Relaxed structures: C4H12F4O2S2Sn2

Hydrostatic pressure was applied to C4H12F4O2S2Sn2. The atoms and the lattice relaxed at each pressure.

C4H12F4O2S2Sn2 (P-1), relaxed in r2SCAN+D3(BJ)-ATM:
{"group": "P-1", "cell": {"a": 5.59, "b": 7.747, "c": 7.827, "alpha": 72.06, "beta": 72.93, "gamma": 74.99}, "sites": [["C", "2i", 0.2708, 0.5483, 0.7992], ["C", "2i", 0.343, 0.2812, 0.4232], ["F", "2i", 0.0643, 0.1578, 0.9148], ["F", "2i", 0.4593, 0.8507, 0.9671], ["H", "2i", 0.1385, 0.2869, 0.4732], ["H", "2i", 0.1881, 0.6593, 0.869], ["H", "2i", 0.2168, 0.4191, 0.888], ["H", "2i", 0.2216, 0.5807, 0.6666], ["H", "2i", 0.4277, 0.2803, 0.5324], ["H", "2i", 0.432, 0.1632, 0.3641], ["O", "2i", 0.2856, 0.6432, 0.3353], ["S", "2i", 0.3912, 0.4838, 0.24], ["Sn", "2i", 0.1843, 0.955, 0.1656]]}

C4H12F4O2S2Sn2 (P-1), at 1.5 GPa, relaxed in r2SCAN+D3(BJ):
{"group": "P-1", "cell": {"a": 5.393, "b": 7.501, "c": 7.55, "alpha": 72.66, "beta": 72.75, "gamma": 74.81}, "sites": [["C", "2i", 0.2583, 0.5516, 0.8009], ["C", "2i", 0.3552, 0.2635, 0.4287], ["F", "2i", 0.0762, 0.1575, 0.9095], ["F", "2i", 0.4642, 0.8433, 0.9689], ["H", "2i", 0.1462, 0.2573, 0.4747], ["H", "2i", 0.1669, 0.6625, 0.8785], ["H", "2i", 0.207, 0.5857, 0.6641], ["H", "2i", 0.2106, 0.4158, 0.8884], ["H", "2i", 0.428, 0.2723, 0.5451], ["H", "2i", 0.4685, 0.1437, 0.3678], ["O", "2i", 0.2759, 0.6365, 0.3438], ["S", "2i", 0.393, 0.4732, 0.2417], ["Sn", "2i", 0.1815, 0.9558, 0.1758]]}

C4H12F4O2S2Sn2 (P-1), at 1.5 GPa, relaxed in rVV10:
{"group": "P-1", "cell": {"a": 5.521, "b": 7.483, "c": 7.576, "alpha": 73.27, "beta": 71.51, "gamma": 74.6}, "sites": [["C", "2i", 0.2577, 0.5547, 0.8029], ["C", "2i", 0.3492, 0.2649, 0.4344], ["F", "2i", 0.0776, 0.1619, 0.9043], ["F", "2i", 0.4696, 0.8418, 0.9615], ["H", "2i", 0.1399, 0.2664, 0.4844], ["H", "2i", 0.1697, 0.6609, 0.8901], ["H", "2i", 0.2058, 0.5969, 0.6666], ["H", "2i", 0.2098, 0.4162, 0.8834], ["H", "2i", 0.425, 0.2718, 0.549], ["H", "2i", 0.4543, 0.1422, 0.3715], ["O", "2i", 0.2811, 0.6418, 0.3507], ["S", "2i", 0.3943, 0.4745, 0.2448], ["Sn", "2i", 0.1795, 0.9624, 0.1756]]}

C4H12F4O2S2Sn2 (P-1), at 1.5 GPa, relaxed in r2SCAN+D3(BJ)-ATM:
{"group": "P-1", "cell": {"a": 5.405, "b": 7.515, "c": 7.566, "alpha": 72.63, "beta": 72.76, "gamma": 74.83}, "sites": [["C", "2i", 0.2589, 0.5516, 0.8006], ["C", "2i", 0.3546, 0.2643, 0.4285], ["F", "2i", 0.0754, 0.1576, 0.91], ["F", "2i", 0.464, 0.8438, 0.9687], ["H", "2i", 0.146, 0.2586, 0.4743], ["H", "2i", 0.1679, 0.6623, 0.878], ["H", "2i", 0.2077, 0.5858, 0.664], ["H", "2i", 0.2109, 0.416, 0.888], ["H", "2i", 0.4273, 0.273, 0.5448], ["H", "2i", 0.4672, 0.1447, 0.3679], ["O", "2i", 0.2766, 0.6368, 0.3433], ["S", "2i", 0.3931, 0.4737, 0.2416], ["Sn", "2i", 0.1817, 0.9556, 0.1752]]}

C4H12F4O2S2Sn2 (P-1), at 3 GPa, relaxed in r2SCAN+D3(BJ):
{"group": "P-1", "cell": {"a": 5.253, "b": 7.386, "c": 7.392, "alpha": 73.06, "beta": 72.74, "gamma": 74.67}, "sites": [["C", "2i", 0.2508, 0.5528, 0.8011], ["C", "2i", 0.363, 0.2538, 0.43], ["F", "2i", 0.0851, 0.1559, 0.9063], ["F", "2i", 0.467, 0.8382, 0.9701], ["H", "2i", 0.1533, 0.6631, 0.8833], ["H", "2i", 0.1543, 0.2349, 0.4685], ["H", "2i", 0.1989, 0.588, 0.6614], ["H", "2i", 0.2068, 0.4136, 0.8871], ["H", "2i", 0.4193, 0.2702, 0.5536], ["H", "2i", 0.4997, 0.1358, 0.3692], ["O", "2i", 0.2675, 0.6324, 0.3488], ["S", "2i", 0.3927, 0.4679, 0.242], ["Sn", "2i", 0.1803, 0.9549, 0.1825]]}

C4H12F4O2S2Sn2 (P-1), at 3 GPa, relaxed in rVV10:
{"group": "P-1", "cell": {"a": 5.385, "b": 7.367, "c": 7.435, "alpha": 73.8, "beta": 71.41, "gamma": 74.0}, "sites": [["C", "2i", 0.2502, 0.5544, 0.8055], ["C", "2i", 0.3613, 0.2555, 0.4341], ["F", "2i", 0.0875, 0.1583, 0.8993], ["F", "2i", 0.4733, 0.8351, 0.9658], ["H", "2i", 0.1499, 0.2477, 0.4817], ["H", "2i", 0.1561, 0.6584, 0.8997], ["H", "2i", 0.1945, 0.5996, 0.6679], ["H", "2i", 0.2091, 0.4118, 0.8818], ["H", "2i", 0.4293, 0.2683, 0.5531], ["H", "2i", 0.4849, 0.1335, 0.3682], ["O", "2i", 0.2716, 0.6389, 0.3571], ["S", "2i", 0.3937, 0.4703, 0.2453], ["Sn", "2i", 0.1766, 0.9637, 0.1826]]}

C4H12F4O2S2Sn2 (P-1), at 3 GPa, relaxed in r2SCAN+D3(BJ)-ATM:
{"group": "P-1", "cell": {"a": 5.264, "b": 7.396, "c": 7.405, "alpha": 73.03, "beta": 72.75, "gamma": 74.68}, "sites": [["C", "2i", 0.2514, 0.5529, 0.801], ["C", "2i", 0.3623, 0.2544, 0.4299], ["F", "2i", 0.0842, 0.156, 0.9068], ["F", "2i", 0.4671, 0.8387, 0.9701], ["H", "2i", 0.154, 0.2357, 0.4681], ["H", "2i", 0.1544, 0.663, 0.883], ["H", "2i", 0.1996, 0.5883, 0.6615], ["H", "2i", 0.2071, 0.4139, 0.8869], ["H", "2i", 0.4182, 0.2708, 0.5534], ["H", "2i", 0.4986, 0.1364, 0.3695], ["O", "2i", 0.268, 0.6326, 0.3484], ["S", "2i", 0.3927, 0.4682, 0.242], ["Sn", "2i", 0.1805, 0.9549, 0.1819]]}

C4H12F4O2S2Sn2 (P-1), at 4.5 GPa, relaxed in r2SCAN+D3(BJ):
{"group": "P-1", "cell": {"a": 5.138, "b": 7.271, "c": 7.32, "alpha": 73.28, "beta": 74.42, "gamma": 72.7}, "sites": [["C", "2i", 0.2454, 0.8012, 0.554], ["C", "2i", 0.3678, 0.4313, 0.2475], ["F", "2i", 0.0918, 0.9041, 0.1544], ["F", "2i", 0.4695, 0.9702, 0.8345], ["H", "2i", 0.1433, 0.8873, 0.6634], ["H", "2i", 0.163, 0.4608, 0.2163], ["H", "2i", 0.1928, 0.6592, 0.5908], ["H", "2i", 0.2041, 0.8857, 0.4126], ["H", "2i", 0.404, 0.5619, 0.2706], ["H", "2i", 0.4736, 0.6266, 0.8674], ["O", "2i", 0.26, 0.3525, 0.6296], ["S", "2i", 0.3912, 0.2423, 0.4644], ["Sn", "2i", 0.1799, 0.1877, 0.9535]]}

C4H12F4O2S2Sn2 (P-1), at 4.5 GPa, relaxed in rVV10:
{"group": "P-1", "cell": {"a": 5.248, "b": 7.311, "c": 7.322, "alpha": 73.99, "beta": 71.65, "gamma": 73.96}, "sites": [["C", "2i", 0.2448, 0.5554, 0.8053], ["C", "2i", 0.3678, 0.2473, 0.4336], ["F", "2i", 0.0958, 0.1562, 0.8973], ["F", "2i", 0.4749, 0.8309, 0.9668], ["H", "2i", 0.146, 0.6601, 0.9009], ["H", "2i", 0.1606, 0.2228, 0.4688], ["H", "2i", 0.1885, 0.5995, 0.6654], ["H", "2i", 0.2062, 0.4113, 0.8821], ["H", "2i", 0.4113, 0.2683, 0.562], ["H", "2i", 0.4809, 0.8703, 0.6296], ["O", "2i", 0.2637, 0.6341, 0.3608], ["S", "2i", 0.3917, 0.466, 0.2453], ["Sn", "2i", 0.1769, 0.9608, 0.1884]]}

C4H12F4O2S2Sn2 (P-1), at 4.5 GPa, relaxed in r2SCAN+D3(BJ)-ATM:
{"group": "P-1", "cell": {"a": 5.15, "b": 7.283, "c": 7.329, "alpha": 73.27, "beta": 74.42, "gamma": 72.67}, "sites": [["C", "2i", 0.2459, 0.8011, 0.554], ["C", "2i", 0.3674, 0.4312, 0.2481], ["F", "2i", 0.091, 0.9045, 0.1545], ["F", "2i", 0.4695, 0.9702, 0.8349], ["H", "2i", 0.1441, 0.887, 0.6633], ["H", "2i", 0.1628, 0.4607, 0.2173], ["H", "2i", 0.1934, 0.6593, 0.5908], ["H", "2i", 0.2043, 0.8857, 0.4128], ["H", "2i", 0.4039, 0.5615, 0.2709], ["H", "2i", 0.4749, 0.6266, 0.8669], ["O", "2i", 0.2606, 0.3522, 0.6299], ["S", "2i", 0.3914, 0.2423, 0.4647], ["Sn", "2i", 0.1798, 0.1872, 0.9537]]}

C4H12F4O2S2Sn2 (P-1), at 6 GPa, relaxed in r2SCAN+D3(BJ):
{"group": "P-1", "cell": {"a": 5.049, "b": 7.178, "c": 7.271, "alpha": 73.46, "beta": 74.12, "gamma": 72.62}, "sites": [["C", "2i", 0.241, 0.8015, 0.5549], ["C", "2i", 0.3711, 0.4329, 0.2438], ["F", "2i", 0.0971, 0.902, 0.1534], ["F", "2i", 0.471, 0.9697, 0.8317], ["H", "2i", 0.1353, 0.8902, 0.6641], ["H", "2i", 0.1701, 0.456, 0.2046], ["H", "2i", 0.1878, 0.6577, 0.5926], ["H", "2i", 0.2018, 0.8852, 0.412], ["H", "2i", 0.3922, 0.5681, 0.2713], ["H", "2i", 0.4554, 0.6222, 0.8688], ["O", "2i", 0.2547, 0.3553, 0.6285], ["S", "2i", 0.39, 0.2425, 0.4624], ["Sn", "2i", 0.1794, 0.1916, 0.9528]]}

C4H12F4O2S2Sn2 (P-1), at 6 GPa, relaxed in rVV10:
{"group": "P-1", "cell": {"a": 5.137, "b": 7.239, "c": 7.275, "alpha": 74.09, "beta": 73.74, "gamma": 71.78}, "sites": [["C", "2i", 0.24, 0.8052, 0.5563], ["C", "2i", 0.3724, 0.4341, 0.2426], ["F", "2i", 0.1022, 0.8953, 0.1547], ["F", "2i", 0.4761, 0.9668, 0.8275], ["H", "2i", 0.1374, 0.9021, 0.6612], ["H", "2i", 0.1688, 0.4616, 0.2081], ["H", "2i", 0.183, 0.6637, 0.6001], ["H", "2i", 0.2038, 0.8819, 0.4111], ["H", "2i", 0.3997, 0.5679, 0.2683], ["H", "2i", 0.4593, 0.6265, 0.8721], ["O", "2i", 0.2576, 0.3634, 0.6314], ["S", "2i", 0.39, 0.2453, 0.4632], ["Sn", "2i", 0.1775, 0.1925, 0.9585]]}

C4H12F4O2S2Sn2 (P-1), at 6 GPa, relaxed in r2SCAN+D3(BJ)-ATM:
{"group": "P-1", "cell": {"a": 5.059, "b": 7.189, "c": 7.28, "alpha": 73.43, "beta": 74.14, "gamma": 72.62}, "sites": [["C", "2i", 0.2414, 0.8014, 0.5549], ["C", "2i", 0.3707, 0.4328, 0.2443], ["F", "2i", 0.0963, 0.9024, 0.1535], ["F", "2i", 0.4709, 0.9697, 0.8321], ["H", "2i", 0.1361, 0.8899, 0.6639], ["H", "2i", 0.17, 0.4558, 0.2053], ["H", "2i", 0.1883, 0.6577, 0.5926], ["H", "2i", 0.202, 0.8851, 0.4122], ["H", "2i", 0.3917, 0.5679, 0.2716], ["H", "2i", 0.4564, 0.6219, 0.8684], ["O", "2i", 0.2552, 0.355, 0.6286], ["S", "2i", 0.3903, 0.2425, 0.4625], ["Sn", "2i", 0.1795, 0.1911, 0.9527]]}
